Relaxed structures: Ti2IrSi2

In Ti2IrSi2, a fraction x of the Ir atoms was replaced by Ru. Every composition used one cell of 10 atoms with 2 of these sites, and the atoms and the lattice relaxed.

Ti2IrSi2 (Immm), relaxed in vdW-DF2 (VASP):
{"group": "Immm", "cell": {"a": 3.818, "b": 5.284, "c": 7.799}, "sites": [["Ir", "2b", 0, 0.5, 0.5], ["Si", "4g", 0, 0.2803, 0], ["Ti", "4i", 0, 0, 0.296]]}

Ti2IrSi2 (started in Immm), relaxed in HISS (our DFT code):
{"group": "C2/m", "cell": {"a": 6.312, "b": 7.617, "c": 3.692, "beta": 125.78}, "sites": [["Ir", "2c", 0, 0, 0.5], ["Si", "4i", 0.2225, 0.5, 0.7226], ["Ti", "4g", 0, 0.2961, 0]]}

Ti2IrSi2 (Immm), relaxed in optB88-vdW (CP2K):
{"group": "Immm", "cell": {"a": 3.753, "b": 5.186, "c": 7.675}, "sites": [["Ir", "2b", 0, 0.5, 0.5], ["Si", "4g", 0, 0.2792, 0], ["Ti", "4i", 0, 0, 0.2957]]}

Ti4RuIrSi4 (C2/m), relaxed in PBEsol (our DFT code):
{"group": "C2/m", "cell": {"a": 6.327, "b": 7.583, "c": 6.33, "beta": 107.23}, "sites": [["Ir", "2a", 0, 0, 0], ["Ru", "2d", 0, 0.5, 0.5], ["Si", "4i", 0.1109, 0.5, 0.8853], ["Si", "4i", 0.1146, 0, 0.3887], ["Ti", "8j", 0.249, 0.2032, 0.7491]]}

Ti4RuIrSi4 (C2/m), relaxed in AM05 (VASP):
{"group": "C2/m", "cell": {"a": 6.322, "b": 7.571, "c": 6.324, "beta": 107.1}, "sites": [["Ir", "2a", 0, 0, 0], ["Ru", "2d", 0, 0.5, 0.5], ["Si", "4i", 0.111, 0.5, 0.8852], ["Si", "4i", 0.1147, 0, 0.3885], ["Ti", "8j", 0.249, 0.2029, 0.7491]]}

Ti4RuIrSi4 (C2/m), relaxed in vdW-DF2 (VASP):
{"group": "C2/m", "cell": {"a": 6.503, "b": 7.773, "c": 6.509, "beta": 107.86}, "sites": [["Ir", "2a", 0, 0, 0], ["Ru", "2d", 0, 0.5, 0.5], ["Si", "4i", 0.1088, 0.5, 0.8874], ["Si", "4i", 0.1125, 0, 0.3905], ["Ti", "8j", 0.2479, 0.2046, 0.7474]]}

Ti4RuIrSi4 (C2/m), relaxed in HSE06 (our DFT code):
{"group": "C2/m", "cell": {"a": 6.322, "b": 7.628, "c": 6.326, "beta": 107.63}, "sites": [["Ir", "2a", 0, 0, 0], ["Ru", "2d", 0, 0.5, 0.5], ["Si", "4i", 0.1106, 0.5, 0.8854], ["Si", "4i", 0.1145, 0, 0.3888], ["Ti", "8j", 0.2485, 0.2041, 0.7485]]}

Ti4RuIrSi4 (C2/m), relaxed in HISS (our DFT code):
{"group": "C2/m", "cell": {"a": 6.3, "b": 7.586, "c": 6.302, "beta": 107.71}, "sites": [["Ir", "2a", 0, 0, 0], ["Ru", "2d", 0, 0.5, 0.5], ["Si", "4i", 0.1105, 0.5, 0.8856], ["Si", "4i", 0.1142, 0, 0.3889], ["Ti", "8j", 0.2483, 0.204, 0.7483]]}

Ti4RuIrSi4 (C2/m), relaxed in optB88-vdW (CP2K):
{"group": "C2/m", "cell": {"a": 6.401, "b": 7.656, "c": 6.404, "beta": 107.93}, "sites": [["Ir", "2a", 0, 0, 0], ["Ru", "2d", 0, 0.5, 0.5], ["Si", "4i", 0.1095, 0.5, 0.8875], ["Si", "4i", 0.1125, 0, 0.39], ["Ti", "8j", 0.2485, 0.2049, 0.7488]]}

Ti2RuSi2 (C2/m), relaxed in r2SCAN (our DFT code):
{"group": "C2/m", "cell": {"a": 6.336, "b": 7.632, "c": 3.775, "beta": 126.56}, "sites": [["Ru", "2c", 0, 0, 0.5], ["Si", "4i", 0.2271, 0.5, 0.7272], ["Ti", "4g", 0, 0.2962, 0]]}

Ti2RuSi2 (C2/m), relaxed in PBEsol (our DFT code):
{"group": "C2/m", "cell": {"a": 6.32, "b": 7.566, "c": 3.763, "beta": 126.52}, "sites": [["Ru", "2c", 0, 0, 0.5], ["Si", "4i", 0.227, 0.5, 0.7271], ["Ti", "4g", 0, 0.2963, 0]]}

Ti2RuSi2 (C2/m), relaxed in vdW-DF2 (VASP):
{"group": "C2/m", "cell": {"a": 6.496, "b": 7.747, "c": 3.836, "beta": 126.17}, "sites": [["Ru", "2c", 0, 0, 0.5], ["Si", "4i", 0.2227, 0.5, 0.7228], ["Ti", "4g", 0, 0.2946, 0]]}

Ti2RuSi2 (started in C2/m), relaxed in HSE06 (our DFT code):
{"group": "Immm", "cell": {"a": 3.749, "b": 5.077, "c": 7.611}, "sites": [["Ru", "2b", 0, 0.5, 0.5], ["Si", "4g", 0, 0.2731, 0], ["Ti", "4i", 0, 0, 0.2956]]}

Ti2RuSi2 (C2/m), relaxed in HISS (our DFT code):
{"group": "C2/m", "cell": {"a": 6.292, "b": 7.565, "c": 3.727, "beta": 126.31}, "sites": [["Ru", "2c", 0, 0, 0.5], ["Si", "4i", 0.2259, 0.5, 0.7261], ["Ti", "4g", 0, 0.2952, 0]]}

Ti2RuSi2 (C2/m), relaxed in optB88-vdW (CP2K):
{"group": "C2/m", "cell": {"a": 6.405, "b": 7.637, "c": 3.774, "beta": 126.09}, "sites": [["Ru", "2c", 0, 0, 0.5], ["Si", "4i", 0.2228, 0.5, 0.7229], ["Ti", "4g", 0, 0.2943, 0]]}
